Relaxed structures: H2NiSeO5

One point defect at a time was put into H2NiSeO5: H vacancy; O vacancy (next to 2 H); Se vacancy. The perfect cell has 36 atoms. Its lattice was held, and the atoms relaxed.

H2NiSeO5 (C2/c), spin-polarized, relaxed in r2SCAN (VASP):
{"group": "C2/c", "cell": {"a": 6.896, "b": 8.023, "c": 7.503, "beta": 117.29}, "sites": [["H", "8f", 0.131, 0.1972, 0.3002], ["Ni", "4a", 0, 0, 0], ["O", "4e", 0, 0.1237, 0.25], ["O", "8f", 0.1246, 0.2158, 0.6515], ["O", "8f", 0.1866, 0.4496, 0.9281], ["Se", "4e", 0, 0.3349, 0.75]]}

H2NiSeO5 (C2/c), spin-polarized, relaxed in PBEsol (VASP):
{"group": "C2/c", "cell": {"a": 6.81, "b": 8.036, "c": 7.457, "beta": 116.93}, "sites": [["H", "8f", 0.135, 0.1967, 0.3], ["Ni", "4a", 0, 0, 0], ["O", "4e", 0, 0.1216, 0.25], ["O", "8f", 0.1311, 0.2124, 0.6521], ["O", "8f", 0.1891, 0.4464, 0.9327], ["Se", "4e", 0, 0.332, 0.75]]}

A neutral H vacancy in H2NiSeO5 (C2/c), 36-atom cell, spin-polarized, relaxed in r2SCAN (VASP):
35
Lattice="6.8957 0 -0.0026 -0.0098 -4.0114 -6.6678 -0.0098 4.0114 -6.6678" pbc="T T T"
O 6.043 -0.917 -11.751
O 3.21 -0.373 -10.48
Ni 5.139 0.015 -10.019
O 0.163 0.388 -9.517
O 5.463 -1.736 -9.084
O 2.04 2.253 -8.995
H 0.227 -2.565 -8.665
H 3.56 1.592 -8.663
Se 4.279 -2.633 -8.329
O 4.299 1.006 -8.339
Se 0.849 1.292 -8.325
H 5.037 1.596 -8.019
O 6.54 2.241 -7.664
O 3.161 -1.687 -7.583
O 5.03 -3.601 -7.207
O 1.54 0.414 -7.123
Ni 3.464 0.031 -6.647
O 5.385 -0.367 -6.189
O 1.877 3.548 -6.188
O 0.344 -2.295 -5.724
O 3.771 1.739 -5.609
H 5.309 2.512 -5.405
H 1.856 -1.52 -5.318
Se 6.046 -1.349 -5.045
Se 2.548 2.672 -4.963
O 2.547 -0.919 -4.923
H 6.754 2.486 -4.714
H 3.286 -1.507 -4.602
O 4.824 -2.28 -4.39
O 1.345 1.725 -4.284
O 6.717 -0.474 -3.818
Ni 1.665 -0.006 -3.24
O 3.546 0.433 -2.802
O 0.829 0.727 -1.683
Ni 0.029 -0.006 -0.107

A neutral H vacancy in H2NiSeO5 (C2/c), 36-atom cell, spin-polarized, relaxed in PBEsol (VASP):
35
Lattice="6.8099 0 0.0082 -0.02 -4.0179 -6.6482 -0.02 4.0179 -6.6482" pbc="T T T"
O 5.942 -0.904 -11.698
O 3.159 -0.395 -10.423
Ni 5.062 0.008 -9.982
O 0.147 0.403 -9.518
O 5.428 -1.723 -9.049
O 2.043 2.273 -8.962
H 0.148 -2.615 -8.662
H 3.476 1.578 -8.634
Se 4.208 -2.611 -8.296
O 4.235 0.98 -8.308
Se 0.827 1.306 -8.299
H 4.994 1.584 -7.989
O 3.073 -1.65 -7.56
O 6.404 2.26 -7.637
O 4.958 -3.581 -7.146
O 1.517 0.436 -7.065
Ni 3.419 0.033 -6.62
O 5.311 -0.387 -6.179
O 1.85 3.548 -6.208
O 0.378 -2.317 -5.684
O 3.756 1.727 -5.598
H 5.2 2.517 -5.371
H 1.807 -1.517 -5.305
Se 5.968 -1.367 -5.007
Se 2.506 2.664 -4.957
O 2.519 -0.903 -4.912
H 6.686 2.492 -4.685
H 3.274 -1.507 -4.589
O 4.722 -2.301 -4.356
O 1.278 1.71 -4.293
O 6.622 -0.484 -3.748
Ni 1.636 -0.006 -3.228
O 3.488 0.462 -2.818
O 0.828 0.731 -1.672
Ni 0.024 -0.007 -0.111

A neutral O vacancy (next to 2 H) in H2NiSeO5 (C2/c), 36-atom cell, spin-polarized, relaxed in r2SCAN (VASP):
{"group": "C2", "cell": {"a": 13.336, "b": 8.023, "c": 6.896, "beta": 90.06}, "sites": [["H", "4c", 0.0134, 0.2489, 0.9513], ["H", "4c", 0.0248, 0.8301, 0.394], ["H", "4c", 0.2198, 0.4269, 0.8502], ["H", "4c", 0.229, 0.927, 0.3621], ["Ni", "4c", 0.123, 0.6298, 0.624], ["Ni", "4c", 0.1319, 0.1235, 0.1367], ["O", "2b", 0, 0.7564, 0.5], ["O", "4c", 0.0482, 0.9177, 0.1752], ["O", "4c", 0.0492, 0.4153, 0.6739], ["O", "4c", 0.0891, 0.1803, 0.4053], ["O", "4c", 0.0902, 0.6862, 0.9023], ["O", "4c", 0.1619, 0.0748, 0.8582], ["O", "4c", 0.1635, 0.5853, 0.3458], ["O", "4c", 0.1969, 0.3433, 0.0781], ["O", "4c", 0.2008, 0.8466, 0.5788], ["O", "4c", 0.247, 0.5, 0.7461], ["Se", "2a", 0, 0.7977, 0], ["Se", "2b", 0, 0.299, 0.5], ["Se", "4c", 0.249, 0.4645, 0.2472]]}

A neutral O vacancy (next to 2 H) in H2NiSeO5 (C2/c), 36-atom cell, spin-polarized, relaxed in PBEsol (VASP):
{"group": "C2", "cell": {"a": 13.296, "b": 8.036, "c": 6.81, "beta": 90.24}, "sites": [["H", "4c", 0.0136, 0.239, 0.9488], ["H", "4c", 0.0247, 0.829, 0.3897], ["H", "4c", 0.2206, 0.4284, 0.8549], ["H", "4c", 0.2283, 0.9284, 0.3663], ["Ni", "4c", 0.1236, 0.63, 0.6236], ["Ni", "4c", 0.1313, 0.1242, 0.1365], ["O", "2b", 0, 0.7537, 0.5], ["O", "4c", 0.0482, 0.9204, 0.1814], ["O", "4c", 0.0491, 0.4199, 0.6799], ["O", "4c", 0.0914, 0.1847, 0.4055], ["O", "4c", 0.0924, 0.689, 0.9014], ["O", "4c", 0.1595, 0.0723, 0.8583], ["O", "4c", 0.1613, 0.5831, 0.3455], ["O", "4c", 0.1973, 0.3404, 0.0716], ["O", "4c", 0.2011, 0.844, 0.5726], ["O", "4c", 0.2473, 0.5031, 0.7461], ["Se", "2a", 0, 0.7998, 0], ["Se", "2b", 0, 0.3036, 0.5], ["Se", "4c", 0.2491, 0.4624, 0.247]]}
